Relaxed structures: Ca3NAs

Films of Ca3NAs with (001) faces were cut to different thicknesses. Each has the bulk's composition, and bare surfaces. The in-plane lattice was held at the bulk's, and all atoms relaxed.

The (001) surface of Ca3NAs (Pnma), 6.6 Å film, relaxed in PBEsol (GPAW):
20
Lattice="6.6594 0 0 0 9.4603 0 0 0 19.2237" pbc="T T F"
Ca 5.361 0 6.82
Ca 5.361 4.73 6.82
N 3.511 0 7.993
Ca 3.238 2.365 8.015
N 3.511 4.73 7.993
Ca 3.238 7.095 8.015
As 6.469 2.365 8.103
As 6.469 7.095 8.104
Ca 1.4 0 9.196
Ca 1.4 4.73 9.196
Ca 4.729 0 10.028
Ca 4.729 4.73 10.028
As 3.139 2.365 11.12
As 3.139 7.095 11.12
N 0.181 0 11.231
Ca 6.568 2.365 11.209
N 0.181 4.73 11.231
Ca 6.568 7.095 11.208
Ca 2.031 0 12.403
Ca 2.031 4.73 12.403
